Relaxed structures: SnGeSi6

In SnGeSi6, one Ge atom in 4 was replaced by Al, Ga or As. All runs used one cell of 32 atoms, in which the atoms and the lattice relaxed.

SnGeSi6 (P3m1), relaxed in r2SCAN:
{"group": "P3m1", "cell": {"a": 3.945, "c": 13.102}, "sites": [["Ge", "1b", "1/3", "2/3", 0.5273], ["Si", "1b", "1/3", "2/3", 0.0469], ["Si", "1b", "1/3", "2/3", 0.2266], ["Si", "1b", "1/3", "2/3", 0.7123], ["Si", "1c", "2/3", "1/3", 0.2845], ["Si", "1c", "2/3", "1/3", 0.4656], ["Si", "1c", "2/3", "1/3", 0.7691], ["Sn", "1c", "2/3", "1/3", 0.9676]]}

SnGeSi6 (P3m1), relaxed in PBEsol:
{"group": "P3m1", "cell": {"a": 3.934, "c": 13.063}, "sites": [["Ge", "1c", "2/3", "1/3", 0.4729], ["Si", "1a", 0, 0, 0.2315], ["Si", "1a", 0, 0, 0.5343], ["Si", "1a", 0, 0, 0.7154], ["Si", "1c", "2/3", "1/3", 0.2877], ["Si", "1c", "2/3", "1/3", 0.7726], ["Si", "1c", "2/3", "1/3", 0.9524], ["Sn", "1a", 0, 0, 0.0332]]}

SnGeSi6 (P3m1), relaxed in HSE06:
{"group": "P3m1", "cell": {"a": 3.945, "c": 13.087}, "sites": [["Ge", "1b", "1/3", "2/3", 0.5273], ["Si", "1b", "1/3", "2/3", 0.0463], ["Si", "1b", "1/3", "2/3", 0.2263], ["Si", "1b", "1/3", "2/3", 0.7127], ["Si", "1c", "2/3", "1/3", 0.2841], ["Si", "1c", "2/3", "1/3", 0.4654], ["Si", "1c", "2/3", "1/3", 0.7696], ["Sn", "1c", "2/3", "1/3", 0.9681]]}

Al substituting for Ge in SnGeSi6 (P3m1), 1 in 4, relaxed in r2SCAN:
{"group": "P3m1", "cell": {"a": 7.878, "c": 13.182}, "sites": [["Al", "1a", 0, 0, 0.5291], ["Ge", "3d", 0.0035, 0.5017, 0.526], ["Si", "1a", 0, 0, 0.0487], ["Si", "1a", 0, 0, 0.2274], ["Si", "1a", 0, 0, 0.7146], ["Si", "1c", "2/3", "1/3", 0.2867], ["Si", "1c", "2/3", "1/3", 0.4671], ["Si", "1c", "2/3", "1/3", 0.7661], ["Si", "3d", 0.0015, 0.5007, 0.7108], ["Si", "3d", 0.1664, 0.3328, 0.7694], ["Si", "3d", 0.1667, 0.3335, 0.4645], ["Si", "3d", 0.1675, 0.3349, 0.2854], ["Si", "3d", 0.5003, 0.0007, 0.2271], ["Si", "3d", 0.5009, 0.0018, 0.0491], ["Sn", "1c", "2/3", "1/3", 0.9639], ["Sn", "3d", 0.1675, 0.3351, 0.9665]]}

Al substituting for Ge in SnGeSi6 (P3m1), 1 in 4, relaxed in PBEsol:
{"group": "P3m1", "cell": {"a": 7.857, "c": 13.147}, "sites": [["Al", "1a", 0, 0, 0.5294], ["Ge", "3d", 0.0038, 0.5019, 0.5258], ["Si", "1a", 0, 0, 0.0488], ["Si", "1a", 0, 0, 0.2277], ["Si", "1a", 0, 0, 0.7149], ["Si", "1c", "2/3", "1/3", 0.2871], ["Si", "1c", "2/3", "1/3", 0.4675], ["Si", "1c", "2/3", "1/3", 0.7655], ["Si", "3d", 0.0016, 0.5008, 0.7107], ["Si", "3d", 0.1664, 0.3329, 0.4645], ["Si", "3d", 0.1665, 0.333, 0.7693], ["Si", "3d", 0.1674, 0.3348, 0.2853], ["Si", "3d", 0.5005, 0.0009, 0.2276], ["Si", "3d", 0.5012, 0.0023, 0.0494], ["Sn", "1c", "2/3", "1/3", 0.963], ["Sn", "3d", 0.1677, 0.3354, 0.9662]]}

Al substituting for Ge in SnGeSi6 (P3m1), 1 in 4, relaxed in HSE06:
{"group": "P3m1", "cell": {"a": 7.873, "c": 13.164}, "sites": [["Al", "1a", 0, 0, 0.5289], ["Ge", "3d", 0.0039, 0.5019, 0.5256], ["Si", "1a", 0, 0, 0.049], ["Si", "1a", 0, 0, 0.2277], ["Si", "1a", 0, 0, 0.7146], ["Si", "1c", "2/3", "1/3", 0.2869], ["Si", "1c", "2/3", "1/3", 0.4674], ["Si", "1c", "2/3", "1/3", 0.7658], ["Si", "3d", 0.0016, 0.5008, 0.7107], ["Si", "3d", 0.1664, 0.3328, 0.7693], ["Si", "3d", 0.1664, 0.3329, 0.4647], ["Si", "3d", 0.1674, 0.3349, 0.2855], ["Si", "3d", 0.5003, 0.0007, 0.2274], ["Si", "3d", 0.501, 0.002, 0.0493], ["Sn", "1c", "2/3", "1/3", 0.9635], ["Sn", "3d", 0.1676, 0.3351, 0.9662]]}

Ga substituting for Ge in SnGeSi6 (P3m1), 1 in 4, relaxed in r2SCAN:
{"group": "P3m1", "cell": {"a": 7.866, "c": 13.163}, "sites": [["Ga", "1a", 0, 0, 0.5286], ["Ge", "3d", 0.0034, 0.5017, 0.526], ["Si", "1a", 0, 0, 0.049], ["Si", "1a", 0, 0, 0.2277], ["Si", "1a", 0, 0, 0.7114], ["Si", "1c", "2/3", "1/3", 0.2866], ["Si", "1c", "2/3", "1/3", 0.4671], ["Si", "1c", "2/3", "1/3", 0.7664], ["Si", "3d", 0.0012, 0.5006, 0.7107], ["Si", "3d", 0.1649, 0.3299, 0.4657], ["Si", "3d", 0.166, 0.3321, 0.7686], ["Si", "3d", 0.1672, 0.3344, 0.2861], ["Si", "3d", 0.5001, 0.0003, 0.2275], ["Si", "3d", 0.5006, 0.0012, 0.0492], ["Sn", "1c", "2/3", "1/3", 0.9642], ["Sn", "3d", 0.1672, 0.3345, 0.9659]]}

Ga substituting for Ge in SnGeSi6 (P3m1), 1 in 4, relaxed in PBEsol:
{"group": "P3m1", "cell": {"a": 7.846, "c": 13.128}, "sites": [["Ga", "1a", 0, 0, 0.5288], ["Ge", "3d", 0.0039, 0.5019, 0.5257], ["Si", "1a", 0, 0, 0.0491], ["Si", "1a", 0, 0, 0.228], ["Si", "1a", 0, 0, 0.7114], ["Si", "1c", "2/3", "1/3", 0.2869], ["Si", "1c", "2/3", "1/3", 0.4675], ["Si", "1c", "2/3", "1/3", 0.7658], ["Si", "3d", 0.0014, 0.5007, 0.7106], ["Si", "3d", 0.1646, 0.3291, 0.4658], ["Si", "3d", 0.166, 0.3321, 0.7685], ["Si", "3d", 0.1671, 0.3343, 0.2861], ["Si", "3d", 0.5002, 0.0004, 0.2279], ["Si", "3d", 0.5008, 0.0016, 0.0495], ["Sn", "1c", "2/3", "1/3", 0.9635], ["Sn", "3d", 0.1674, 0.3347, 0.9656]]}

Ga substituting for Ge in SnGeSi6 (P3m1), 1 in 4, relaxed in HSE06:
{"group": "P3m1", "cell": {"a": 7.863, "c": 13.149}, "sites": [["Ga", "1a", 0, 0, 0.5285], ["Ge", "3d", 0.0038, 0.5019, 0.5256], ["Si", "1a", 0, 0, 0.0492], ["Si", "1a", 0, 0, 0.2279], ["Si", "1a", 0, 0, 0.7119], ["Si", "1c", "2/3", "1/3", 0.2867], ["Si", "1c", "2/3", "1/3", 0.4673], ["Si", "1c", "2/3", "1/3", 0.7661], ["Si", "3d", 0.0014, 0.5007, 0.7107], ["Si", "3d", 0.165, 0.3301, 0.4656], ["Si", "3d", 0.1661, 0.3321, 0.7687], ["Si", "3d", 0.1672, 0.3344, 0.2861], ["Si", "3d", 0.5002, 0.0003, 0.2277], ["Si", "3d", 0.5007, 0.0014, 0.0494], ["Sn", "1c", "2/3", "1/3", 0.9638], ["Sn", "3d", 0.1673, 0.3346, 0.9658]]}

As substituting for Ge in SnGeSi6 (P3m1), 1 in 4, relaxed in r2SCAN:
{"group": "P3m1", "cell": {"a": 7.911, "c": 13.035}, "sites": [["As", "1a", 0, 0, 0.5253], ["Ge", "3d", 0.5013, 0.0027, 0.5283], ["Si", "1a", 0, 0, 0.0478], ["Si", "1a", 0, 0, 0.2286], ["Si", "1a", 0, 0, 0.7127], ["Si", "1c", "2/3", "1/3", 0.2834], ["Si", "1c", "2/3", "1/3", 0.4647], ["Si", "1c", "2/3", "1/3", 0.7695], ["Si", "3d", 0.0003, 0.5001, 0.2273], ["Si", "3d", 0.0008, 0.5004, 0.0464], ["Si", "3d", 0.1668, 0.3337, 0.7673], ["Si", "3d", 0.1669, 0.3338, 0.2845], ["Si", "3d", 0.1705, 0.341, 0.4657], ["Si", "3d", 0.5005, 0.0009, 0.713], ["Sn", "1c", "2/3", "1/3", 0.9687], ["Sn", "3d", 0.166, 0.332, 0.9673]]}

As substituting for Ge in SnGeSi6 (P3m1), 1 in 4, relaxed in PBEsol:
{"group": "P3m1", "cell": {"a": 7.891, "c": 12.99}, "sites": [["As", "1a", 0, 0, 0.5248], ["Ge", "3d", 0.5016, 0.0032, 0.5283], ["Si", "1a", 0, 0, 0.0483], ["Si", "1a", 0, 0, 0.2292], ["Si", "1a", 0, 0, 0.7125], ["Si", "1c", "2/3", "1/3", 0.283], ["Si", "1c", "2/3", "1/3", 0.4645], ["Si", "1c", "2/3", "1/3", 0.7694], ["Si", "3d", 0.0004, 0.5002, 0.228], ["Si", "3d", 0.0012, 0.5006, 0.0469], ["Si", "3d", 0.1668, 0.3337, 0.2845], ["Si", "3d", 0.1668, 0.3337, 0.7666], ["Si", "3d", 0.1705, 0.341, 0.4659], ["Si", "3d", 0.5006, 0.0011, 0.7133], ["Sn", "1c", "2/3", "1/3", 0.9685], ["Sn", "3d", 0.1659, 0.3318, 0.9666]]}
